Relaxed structures: LaVO4

In LaVO4, one La atom in 6 was replaced by K or Ta. All runs used one cell of 36 atoms, in which the atoms and the lattice relaxed.

K substituting for La in LaVO4 (I41/amd), 1 in 6, spin-polarized, relaxed in PBEsol (our DFT code):
{"group": "I-4m2", "cell": {"a": 7.465, "c": 19.622}, "sites": [["K", "2a", 0, 0, 0], ["La", "2d", 0, 0.5, 0.75], ["La", "4e", 0, 0, 0.3343], ["La", "4f", 0, 0.5, 0.0814], ["O", "8i", 0, 0.1766, 0.4443], ["O", "8i", 0, 0.1775, 0.7747], ["O", "8i", 0, 0.1857, 0.1193], ["O", "8i", 0, 0.3209, 0.6406], ["O", "8i", 0, 0.3227, 0.3055], ["O", "8i", 0, 0.3294, 0.9718], ["V", "2b", 0, 0, 0.5], ["V", "2c", 0, 0.5, 0.25], ["V", "4e", 0, 0, 0.169], ["V", "4f", 0, 0.5, 0.5839]]}

K substituting for La in LaVO4 (I41/amd), 1 in 6, spin-polarized, relaxed in r2SCAN (VASP) (doubtful):
{"group": "I-4m2", "cell": {"a": 7.497, "c": 19.817}, "sites": [["K", "2c", 0, 0.5, 0.25], ["La", "2a", 0, 0, 0], ["La", "4e", 0, 0, 0.331], ["La", "4f", 0, 0.5, 0.585], ["O", "8i", 0, 0.1703, 0.2212], ["O", "8i", 0, 0.1767, 0.5554], ["O", "8i", 0, 0.1787, 0.8905], ["O", "8i", 0, 0.3162, 0.3687], ["O", "8i", 0, 0.3231, 0.0252], ["O", "8i", 0, 0.3234, 0.6948], ["V", "2b", 0, 0, 0.5], ["V", "2d", 0, 0.5, 0.75], ["V", "4e", 0, 0, 0.1652], ["V", "4f", 0, 0.5, 0.0799]]}

K substituting for La in LaVO4 (I41/amd), 1 in 6, spin-polarized, relaxed in r2SCAN0 (our DFT code) (doubtful):
{"group": "I-4m2", "cell": {"a": 7.488, "c": 19.73}, "sites": [["K", "2c", 0, 0.5, 0.25], ["La", "2a", 0, 0, 0], ["La", "4e", 0, 0, 0.3272], ["La", "4f", 0, 0.5, 0.5872], ["O", "8i", 0, 0.1686, 0.2207], ["O", "8i", 0, 0.1744, 0.5553], ["O", "8i", 0, 0.1767, 0.8904], ["O", "8i", 0, 0.3232, 0.3686], ["O", "8i", 0, 0.325, 0.6956], ["O", "8i", 0, 0.3252, 0.0242], ["V", "2b", 0, 0, 0.5], ["V", "2d", 0, 0.5, 0.75], ["V", "4e", 0, 0, 0.1655], ["V", "4f", 0, 0.5, 0.0762]]}

K substituting for La in LaVO4 (I41/amd), 1 in 6, spin-polarized, relaxed in HSE06 (our DFT code) (doubtful):
{"group": "I-4m2", "cell": {"a": 7.528, "c": 19.736}, "sites": [["K", "2c", 0, 0.5, 0.25], ["La", "2a", 0, 0, 0], ["La", "4e", 0, 0, 0.3274], ["La", "4f", 0, 0.5, 0.5874], ["O", "8i", 0, 0.1678, 0.2212], ["O", "8i", 0, 0.1741, 0.5555], ["O", "8i", 0, 0.1763, 0.8906], ["O", "8i", 0, 0.3226, 0.3694], ["O", "8i", 0, 0.3254, 0.6954], ["O", "8i", 0, 0.3256, 0.0236], ["V", "2b", 0, 0, 0.5], ["V", "2d", 0, 0.5, 0.75], ["V", "4e", 0, 0, 0.1656], ["V", "4f", 0, 0.5, 0.076]]}

Ta substituting for La in LaVO4 (I41/amd), 1 in 6, spin-polarized, relaxed in PBEsol (our DFT code):
36
Lattice="-7.3879 -0.0516 -0.0529 -0.0516 -7.3879 -0.0529 3.7892 3.7892 9.6352" pbc="T T T"
O -0.142 -2.567 0.101
La 0.01 -0.06 0.077
O -4.997 -0.016 0.484
O -2.368 -0.01 0.493
O -2.535 -3.857 0.899
O -5.225 -3.744 1.009
Ta 0.171 -3.874 1.579
V -3.686 -0.017 1.579
O -0.011 -5.866 2.097
O 0.153 -1.168 2.26
O -3.739 -6.094 2.622
O -3.694 -1.336 2.665
La -3.644 -3.714 3.082
O -1.137 -3.561 3.058
O 1.277 -3.759 3.299
V 0.067 0.169 3.259
O -1.297 0.108 4.294
O 1.367 0.186 4.366
V -0.021 -3.59 4.578
La -3.672 -0.008 4.856
O -3.621 -5.012 5.227
O -3.619 -2.397 5.267
O -0.043 -4.903 5.676
O 0.007 -2.269 5.673
V -3.634 -3.72 6.344
La -0.01 0.096 6.397
O -2.399 0.077 7.065
O 2.355 0.079 7.121
O -2.341 -3.733 7.461
O 2.431 -3.683 7.474
La 0.042 -3.63 7.885
V -3.712 0.055 8.163
O -0.1 -1.282 8.428
O -0.022 1.382 8.5
O -3.543 -1.243 9.442
V -0.083 0.019 9.534

Ta substituting for La in LaVO4 (I41/amd), 1 in 6, spin-polarized, relaxed in r2SCAN (VASP):
36
Lattice="-7.4318 -0.0095 -0.0634 -0.0095 -7.4318 -0.0634 3.8031 3.8031 9.7392" pbc="T T T"
O -0.084 -2.594 0.135
La 0.014 -0.059 0.088
O -5.019 0.005 0.492
O -2.379 0.007 0.503
O -2.551 -3.847 0.875
O -5.228 -3.791 1
Ta 0.206 -3.906 1.59
V -3.703 0.003 1.59
O 0.081 -5.903 2.115
O 0.147 -1.149 2.304
O -3.714 -6.113 2.624
O -3.707 -1.321 2.677
O -1.106 -3.617 3.044
La -3.641 -3.714 3.091
O -6.124 -3.734 3.246
V 0.082 0.187 3.302
O -1.297 0.148 4.323
O 1.387 0.185 4.408
V 0.005 -3.593 4.63
La -3.688 0.018 4.897
O -3.61 -5.012 5.276
O -3.608 -2.386 5.319
O -0.002 -4.924 5.723
O 0.029 -2.254 5.718
V -3.623 -3.715 6.396
La -0.009 0.112 6.459
O -2.405 0.096 7.132
O 2.357 0.074 7.201
O -2.326 -3.728 7.515
O 2.479 -3.72 7.536
La 0.076 -3.641 7.958
V -3.736 0.089 8.225
O -0.082 -1.284 8.51
O -0.045 1.4 8.596
O -3.604 -1.214 9.546
V -0.084 0.021 9.616

Ta substituting for La in LaVO4 (I41/amd), 1 in 6, spin-polarized, relaxed in r2SCAN0 (our DFT code):
36
Lattice="-7.4166 0.0187 -0.0684 0.0187 -7.4166 -0.0684 3.7878 3.7878 9.6831" pbc="T T T"
La 0.014 -0.054 0.096
O -0.048 -2.607 0.154
O -4.995 0.017 0.496
O -2.386 0.017 0.504
O -2.569 -3.809 0.839
O -5.198 -3.796 0.984
Ta 0.243 -3.919 1.577
V -3.693 0.017 1.577
O 0.139 -5.895 2.102
O 0.133 -1.107 2.315
O -3.674 -6.098 2.589
O -3.693 -1.29 2.65
O -1.07 -3.628 3
La -3.622 -3.69 3.057
O -6.09 -3.672 3.216
V 0.087 0.203 3.292
O -1.279 0.174 4.293
O 1.379 0.185 4.379
V 0.024 -3.575 4.592
La -3.677 0.034 4.867
O -3.58 -4.973 5.247
O -3.578 -2.376 5.291
O 0.02 -4.898 5.663
O 0.045 -2.248 5.663
V -3.595 -3.691 6.35
La -0.008 0.12 6.418
O -2.407 0.111 7.106
O 2.359 0.067 7.174
O -2.313 -3.706 7.453
O 2.507 -3.727 7.477
La 0.096 -3.628 7.902
V -3.73 0.106 8.176
O -0.074 -1.267 8.458
O -0.062 1.391 8.544
O -3.614 -1.196 9.483
V -0.091 0.025 9.545

Ta substituting for La in LaVO4 (I41/amd), 1 in 6, spin-polarized, relaxed in HSE06 (our DFT code):
36
Lattice="-7.4576 0.0212 -0.0672 0.0212 -7.4576 -0.0672 3.8058 3.8058 9.6842" pbc="T T T"
La 0.011 -0.048 0.097
O -0.043 -2.626 0.156
O -5.021 0.014 0.494
O -2.402 0.013 0.5
O -2.597 -3.817 0.848
O -5.225 -3.821 0.983
Ta 0.247 -3.943 1.578
V -3.713 0.017 1.578
O 0.146 -5.929 2.106
O 0.121 -1.099 2.308
O -3.688 -6.133 2.595
O -3.709 -1.294 2.656
O -1.07 -3.653 3
La -3.647 -3.707 3.059
O -6.12 -3.688 3.218
V 0.087 0.208 3.297
O -1.281 0.178 4.307
O 1.387 0.174 4.386
V 0.029 -3.602 4.599
La -3.694 0.041 4.867
O -3.606 -4.992 5.245
O -3.606 -2.385 5.291
O 0.027 -4.927 5.672
O 0.04 -2.273 5.673
V -3.622 -3.705 6.353
La -0.001 0.111 6.42
O -2.421 0.104 7.101
O 2.383 0.07 7.167
O -2.334 -3.72 7.461
O 2.516 -3.742 7.482
La 0.09 -3.654 7.906
V -3.746 0.102 8.174
O -0.064 -1.277 8.454
O -0.068 1.391 8.533
O -3.639 -1.207 9.488
V -0.098 0.023 9.543
